Relaxed structures: Sb2Se2Te

In Sb2Se2Te, every Sb atom was replaced by Sc, Ga or Bi. Each began in the structure of Sb2Se2Te, and the atoms and the lattice relaxed within its symmetry.

Sb2Se2Te (R-3m), relaxed in rVV10:
{"group": "R-3m", "cell": {"a": 4.221, "c": 29.224}, "sites": [["Sb", "6c", 0, 0, 0.4052], ["Se", "6c", 0, 0, 0.2095], ["Te", "3a", 0, 0, 0]]}

Bi2Se2Te (R-3m), relaxed in rVV10:
{"group": "R-3m", "cell": {"a": 4.329, "c": 29.474}, "sites": [["Bi", "6c", 0, 0, 0.4063], ["Se", "6c", 0, 0, 0.2085], ["Te", "3a", 0, 0, 0]]}

Ga2Se2Te (R-3m), held on the lattice of Sb2Se2Te, relaxed in rVV10:
{"group": "R-3m", "cell": {"a": 4.222, "c": 29.171}, "sites": [["Ga", "6c", 0, 0, 0.4029], ["Se", "6c", 0, 0, 0.2238], ["Te", "3a", 0, 0, 0]]}
